Relaxed structures: IrSbS

In IrSbS, every Sb atom was replaced by P or As. Each began in the structure of IrSbS, and the atoms and the lattice relaxed within its symmetry.

IrSbS (P213), relaxed in r2SCAN+D3(BJ):
{"group": "P2_13", "cell": {"a": 6.044}, "sites": [["Ir", "4a", 0.0125, 0.0125, 0.0125], ["S", "4a", 0.1165, 0.8835, 0.3835], ["Sb", "4a", 0.1223, 0.6223, 0.8777]]}

IrPS (P213), relaxed in r2SCAN:
{"group": "P2_13", "cell": {"a": 5.667}, "sites": [["Ir", "4a", 0.0062, 0.4938, 0.5062], ["P", "4a", 0.1116, 0.6116, 0.8884], ["S", "4a", 0.1101, 0.8899, 0.3899]]}

IrPS (P213), relaxed in PBEsol:
{"group": "P2_13", "cell": {"a": 5.632}, "sites": [["Ir", "4a", 0.0046, 0.4954, 0.5046], ["P", "4a", 0.1127, 0.6127, 0.8873], ["S", "4a", 0.1109, 0.8891, 0.3891]]}

IrPS (P213), relaxed in r2SCAN+D3(BJ):
{"group": "P2_13", "cell": {"a": 5.644}, "sites": [["Ir", "4a", 0.0059, 0.4941, 0.5059], ["P", "4a", 0.1116, 0.6116, 0.8884], ["S", "4a", 0.1101, 0.8899, 0.3899]]}

IrAsS (P213), relaxed in r2SCAN+D3(BJ):
{"group": "P2_13", "cell": {"a": 5.785}, "sites": [["As", "4a", 0.117, 0.617, 0.883], ["Ir", "4a", 0.0035, 0.0035, 0.0035], ["S", "4a", 0.1128, 0.8872, 0.3872]]}

IrAsS (P213), held on the lattice of IrSbS, relaxed in r2SCAN:
{"group": "P2_13", "cell": {"a": 6.073}, "sites": [["As", "4a", 0.1158, 0.6158, 0.8842], ["Ir", "4a", 0.0015, 0.4985, 0.5015], ["S", "4a", 0.1122, 0.8878, 0.3878]]}

IrAsS (P213), held on the lattice of IrSbS, relaxed in PBEsol:
{"group": "P2_13", "cell": {"a": 6.024}, "sites": [["As", "4a", 0.1175, 0.6175, 0.8825], ["Ir", "4a", 0.0016, 0.0016, 0.0016], ["S", "4a", 0.1134, 0.8866, 0.3866]]}

IrAsS (P213), held on the lattice of IrSbS, relaxed in r2SCAN+D3(BJ):
{"group": "P2_13", "cell": {"a": 6.044}, "sites": [["As", "4a", 0.1159, 0.6159, 0.8841], ["Ir", "4a", 0.0009, 0.4991, 0.5009], ["S", "4a", 0.1124, 0.8876, 0.3876]]}
